Orthorhombic Ge2SnPbC2 from first principles

Ge2SnPbC2 was modelled from GeSiC (I41md; itself made from Si by substitution) by replacing Si by Sn, then making a 1 + 1 superlattice of Sn and Pb (001) planes.

Method
PBEsol: plane-wave DFT (our DFT code), gave the structure
HSE06: hybrid DFT (our DFT code), relaxed for itself
MACE-MPA-0: machine-learned potential, relaxed for itself

Computing times, on virtual CPUs of a shared Intel Xeon server
Method | k-points | One run
PBEsol (our DFT code) | 11×11×11 | 2.7 min on 2 CPUs
r2SCAN (VASP) | 11×11×11 | not given
MS-B86bl (VASP) | 11×11×11 | not given
HSE06 (our DFT code) | 10×10×10 | 1.9 min on 12 CPUs
MACE-MPA-0 | n/a | under 1 s on 1 CPU
One run is the wall time to compute the 6-atom cell from scratch, at fixed geometry with those k-points, plus any analysis of its bands, orbitals and charges, which differs between methods.

The cell's proportions changed by 32% as it relaxed. A machine-learned potential finds that this structure, once disturbed, distorts and gains at least 33 meV per atom. The formation energy's elemental references include diamond-cubic C. HSE06 tends to make a metal's bands too wide and its moments too large, so a GGA is often nearer to measurement. The density of states is a broadened average over interpolated bands, and can be 20% or more from the value at the Fermi level itself.

Properties
Property | PBEsol | HSE06 | MACE-MPA-0
Formation energy (eV/atom) | 0.797 | 0.867 | 0.717
Volume per atom (Å³) | 20.05 | 20.85 | 20.11
Density of states within 0.4 eV of E_F (states/eV per atom) | 0.27 | 0.20 | n/a

It has no band gap in PBEsol. It has none in HSE06 either.

Stability
At 0 K, MACE-MPA-0 finds almost no stiffness against one strain. In PBEsol it is unstable against its elements.

Structure
data_Ge2SnPbC2
_symmetry_space_group_name_H-M 'Imm2'
_symmetry_Int_Tables_number 44
_cell_length_a 3.294
_cell_length_b 3.471
_cell_length_c 21.051
_cell_angle_alpha 90
_cell_angle_beta 90
_cell_angle_gamma 90
loop_
_atom_site_label
_atom_site_fract_x
_atom_site_fract_y
_atom_site_fract_z
C1 0 0.5 0.1541
C2 0 0 0.9431
Pb1 0.5 0 0.3645
Sn1 0 0 0.5904
Ge1 0 0 0.2087
Ge2 0 0.5 0.4892